B5Bi2As2Sb (R3m)

B5Bi2As2Sb was derived from B5P2As2Sb (R3m; itself made from BP by substitution) by replacing P by Bi.

How was it computed?
The geometry is from r2SCAN (our DFT code, 500 eV cutoff) under symmetry constraints. Single-point runs followed with the hybrid HSE06 (VASP). Values from PBEsol (our DFT code) follow a separate relaxation.

Computing times, on virtual CPUs of a shared AMD EPYC server
Method | k-points | One run
r2SCAN (our DFT code) | 7×7×7 | 69 s on 1 CPU
r2SCAN (VASP) | 7×7×7 | not given
PBEsol (our DFT code) | 7×7×7 | 38 s on 1 CPU
revTPSS (VASP) | 7×7×7 | not given
TASK (VASP) | 7×7×7 | not given
HSE06 (VASP) | 4×4×4 | not given
HISS (our DFT code) | 4×4×4 | 57 s on 2 CPUs
One run is the wall time to compute the 10-atom cell from scratch, at fixed geometry with those k-points, plus any analysis of its bands, orbitals and charges, which differs between methods. Semilocal runs correct the energies, forces and stresses of HISS (our DFT code) for a coarse k-mesh, and a single run's time leaves them out.

Spin-orbit coupling is left out of the properties listed below, though the crystal holds Bi and Sb.

Where are the atoms?
The crystal is trigonal (R3m). Its primitive cell in fractional coordinates:
a, b, c = 3.653, 3.653, 15.105 Å; α, β, γ = 90°, 96.94°, 120°
B 0.9921 0.9961 0.9882
B 0.8046 0.4023 0.2068
B 0.6061 0.803 0.4091
B 0.3934 0.1967 0.5901
B 0.2057 0.6029 0.8086
Bi 0.0986 0.0493 0.148
Bi 0.4998 0.2499 0.7497
As 0.6982 0.8491 0.5473
As 0.2969 0.6485 0.9454
Sb 0.9046 0.4523 0.3569

What does the calculation predict?
Band gap (eV): r2SCAN gives 0.51, HSE06 gives 0.95, PBEsol gives 0.30
Formation energy (eV/atom): r2SCAN gives 0.441, PBEsol gives 0.481
Volume per atom (Å³): r2SCAN gives 17.28, PBEsol gives 17.02
Bulk modulus (GPa): PBEsol gives 104
Harmonic-mean electron mass (m_e): PBEsol gives 0.308

In r2SCAN the gap is nearly direct; the valence edge is mainly B p and Bi p. TASK in the program VASP disagrees on the harmonic-mean electron mass, giving 0.187 m_e.

What is known of its stability?
At 0 K, r2SCAN finds no imaginary vibration at the zone centre. In r2SCAN it is unstable against its elements.